Relaxed structures: Ca2CoSi2O7

In Ca2CoSi2O7, one Co atom in 4 was replaced by Al or In. All runs used one cell of 48 atoms, in which the atoms and the lattice relaxed.

Ca2CoSi2O7 (P-421m), spin-polarized, relaxed in r2SCAN:
{"group": "P-42_1m", "cell": {"a": 7.816, "c": 5.002}, "sites": [["Ca", "4e", 0.1688, 0.6688, 0.4986], ["Co", "2a", 0, 0, 0], ["O", "2c", 0, 0.5, 0.8159], ["O", "4e", 0.1426, 0.3574, 0.2509], ["O", "8f", 0.0819, 0.1857, 0.7767], ["Si", "4e", 0.141, 0.359, 0.9316]]}

Ca2CoSi2O7 (P-421m), spin-polarized, relaxed in PBEsol:
{"group": "P-42_1m", "cell": {"a": 7.78, "c": 4.992}, "sites": [["Ca", "4e", 0.1685, 0.6685, 0.498], ["Co", "2a", 0, 0, 0], ["O", "2c", 0, 0.5, 0.8143], ["O", "4e", 0.1424, 0.3576, 0.2553], ["O", "8f", 0.0828, 0.1836, 0.7758], ["Si", "4e", 0.1419, 0.3581, 0.934]]}

Al substituting for Co in Ca2CoSi2O7 (P-421m), 1 in 4, spin-polarized, relaxed in r2SCAN:
{"group": "I-4", "cell": {"a": 11.037, "c": 10.006}, "sites": [["Al", "2a", 0, 0, 0], ["Ca", "8g", 0.0735, 0.7712, 0.26], ["Ca", "8g", 0.0876, 0.7426, 0.7496], ["Co", "2b", 0, 0, 0.5], ["Co", "4f", 0, 0.5, 0.5014], ["O", "8g", 0.0206, 0.3425, 0.4155], ["O", "8g", 0.0395, 0.1245, 0.8998], ["O", "8g", 0.0601, 0.3574, 0.8867], ["O", "8g", 0.0856, 0.1204, 0.3935], ["O", "8g", 0.1021, 0.2403, 0.1293], ["O", "8g", 0.1193, 0.2355, 0.6361], ["O", "8g", 0.2175, 0.7505, 0.0831], ["Si", "8g", 0.1085, 0.2417, 0.9703], ["Si", "8g", 0.1138, 0.2453, 0.4762]]}

Al substituting for Co in Ca2CoSi2O7 (P-421m), 1 in 4, spin-polarized, relaxed in PBEsol:
{"group": "I-4", "cell": {"a": 10.981, "c": 9.992}, "sites": [["Al", "2a", 0, 0, 0], ["Ca", "8g", 0.0722, 0.7753, 0.2609], ["Ca", "8g", 0.0885, 0.7437, 0.7509], ["Co", "2b", 0, 0, 0.5], ["Co", "4f", 0, 0.5, 0.5051], ["O", "8g", 0.0149, 0.3432, 0.4173], ["O", "8g", 0.0386, 0.1249, 0.8977], ["O", "8g", 0.0616, 0.3589, 0.8876], ["O", "8g", 0.086, 0.1207, 0.3933], ["O", "8g", 0.1032, 0.2366, 0.1313], ["O", "8g", 0.1188, 0.2374, 0.6387], ["O", "8g", 0.2132, 0.7487, 0.0832], ["Si", "8g", 0.1097, 0.2411, 0.9715], ["Si", "8g", 0.1117, 0.2468, 0.4778]]}

In substituting for Co in Ca2CoSi2O7 (P-421m), 1 in 4, spin-polarized, relaxed in r2SCAN:
{"group": "I-4", "cell": {"a": 11.202, "c": 10.034}, "sites": [["Ca", "8g", 0.0745, 0.7288, 0.7593], ["Ca", "8g", 0.0882, 0.7372, 0.2502], ["Co", "2b", 0, 0, 0.5], ["Co", "4f", 0, 0.5, 0.007], ["In", "2a", 0, 0, 0], ["O", "8g", 0.0077, 0.155, 0.4146], ["O", "8g", 0.0612, 0.3714, 0.8962], ["O", "8g", 0.0631, 0.3742, 0.3794], ["O", "8g", 0.0813, 0.1428, 0.8816], ["O", "8g", 0.1021, 0.2814, 0.6262], ["O", "8g", 0.1205, 0.2505, 0.1262], ["O", "8g", 0.2232, 0.7667, 0.5883], ["Si", "8g", 0.0975, 0.2567, 0.4692], ["Si", "8g", 0.1275, 0.2584, 0.9673]]}

In substituting for Co in Ca2CoSi2O7 (P-421m), 1 in 4, spin-polarized, relaxed in PBEsol:
{"group": "I-4", "cell": {"a": 11.148, "c": 10.006}, "sites": [["Ca", "8g", 0.0778, 0.7281, 0.7587], ["Ca", "8g", 0.0854, 0.735, 0.249], ["Co", "2b", 0, 0, 0.5], ["Co", "4f", 0, 0.5, 0.0028], ["In", "2a", 0, 0, 0], ["O", "8g", 0.0032, 0.1566, 0.4168], ["O", "8g", 0.0586, 0.366, 0.8985], ["O", "8g", 0.0613, 0.3762, 0.3783], ["O", "8g", 0.0827, 0.1359, 0.8842], ["O", "8g", 0.0993, 0.2842, 0.6293], ["O", "8g", 0.1226, 0.2436, 0.1305], ["O", "8g", 0.2252, 0.7676, 0.5872], ["Si", "8g", 0.0949, 0.2583, 0.4712], ["Si", "8g", 0.1281, 0.2543, 0.9705]]}
